Relaxed structures: Sn2GeSi5

A uniaxial stress strained Sn2GeSi5 along [110]. Positive strain is tensile. The atoms and the rest of the lattice relaxed, so that the only stress is the imposed one.

Sn2GeSi5 (P-42m), +1.5% uniaxial strain along [110], relaxed in r2SCAN (VASP):
{"group": "Cmm2", "cell": {"a": 8.104, "b": 8.232, "c": 5.748}, "sites": [["Ge", "2a", 0, 0, 0.999], ["Si", "2b", 0, 0.5, 0.9995], ["Si", "4d", 0.247, 0.5, 0.2296], ["Si", "4e", 0, 0.2533, 0.7725], ["Sn", "4c", 0.25, 0.25, 0.4987]]}

Sn2GeSi5 (P-42m), +1.5% uniaxial strain along [110], relaxed in PBEsol (Quantum ESPRESSO):
{"group": "Cmm2", "cell": {"a": 8.088, "b": 8.217, "c": 5.731}, "sites": [["Ge", "2a", 0, 0, 0.9989], ["Si", "2b", 0, 0.5, 0.9993], ["Si", "4d", 0.2469, 0.5, 0.2292], ["Si", "4e", 0, 0.2533, 0.7731], ["Sn", "4c", 0.25, 0.25, 0.4986]]}

Sn2GeSi5 (P-42m), +3% uniaxial strain along [110], relaxed in r2SCAN (VASP):
{"group": "Cmm2", "cell": {"a": 8.1, "b": 8.353, "c": 5.715}, "sites": [["Ge", "2a", 0, 0, 0.9982], ["Si", "2b", 0, 0.5, 0.9989], ["Si", "4d", 0.247, 0.5, 0.2306], ["Si", "4e", 0, 0.2534, 0.7733], ["Sn", "4c", 0.25, 0.25, 0.4975]]}

Sn2GeSi5 (P-42m), +3% uniaxial strain along [110], relaxed in PBEsol (Quantum ESPRESSO):
{"group": "Cmm2", "cell": {"a": 8.07, "b": 8.338, "c": 5.699}, "sites": [["Ge", "2a", 0, 0, 0.9977], ["Si", "2b", 0, 0.5, 0.9981], ["Si", "4d", 0.2469, 0.5, 0.2306], ["Si", "4e", 0, 0.2533, 0.7747], ["Sn", "4c", 0.25, 0.25, 0.4968]]}

Sn2GeSi5 (P-42m), +4.5% uniaxial strain along [110], relaxed in r2SCAN (VASP):
{"group": "Cmm2", "cell": {"a": 8.098, "b": 8.475, "c": 5.68}, "sites": [["Ge", "2a", 0, 0, 0.9976], ["Si", "2b", 0, 0.5, 0.9984], ["Si", "4d", 0.2471, 0.5, 0.2316], ["Si", "4e", 0, 0.2535, 0.7743], ["Sn", "4c", 0.25, 0.25, 0.4962]]}

Sn2GeSi5 (P-42m), +4.5% uniaxial strain along [110], relaxed in PBEsol (Quantum ESPRESSO):
{"group": "Cmm2", "cell": {"a": 8.067, "b": 8.46, "c": 5.657}, "sites": [["Ge", "2a", 0, 0, 0.9967], ["Si", "2b", 0, 0.5, 0.9974], ["Si", "4d", 0.2469, 0.5, 0.2316], ["Si", "4e", 0, 0.2535, 0.7759], ["Sn", "4c", 0.25, 0.25, 0.4955]]}

Sn2GeSi5 (P-42m), +4.5% uniaxial strain along [110], other dimensions held, relaxed in r2SCAN (VASP):
{"group": "Cmm2", "cell": {"a": 8.11, "b": 8.475, "c": 5.78}, "sites": [["Ge", "2a", 0, 0, 0.9978], ["Si", "2b", 0, 0.5, 0.9986], ["Si", "4d", 0.247, 0.5, 0.2316], ["Si", "4e", 0, 0.2535, 0.7736], ["Sn", "4c", 0.25, 0.25, 0.4965]]}

Sn2GeSi5 (P-42m), +4.5% uniaxial strain along [110], other dimensions held, relaxed in PBEsol (Quantum ESPRESSO):
{"group": "Cmm2", "cell": {"a": 8.095, "b": 8.46, "c": 5.766}, "sites": [["Ge", "2a", 0, 0, 0.9974], ["Si", "2b", 0, 0.5, 0.9979], ["Si", "4d", 0.2469, 0.5, 0.2315], ["Si", "4e", 0, 0.2535, 0.7748], ["Sn", "4c", 0.25, 0.25, 0.496]]}
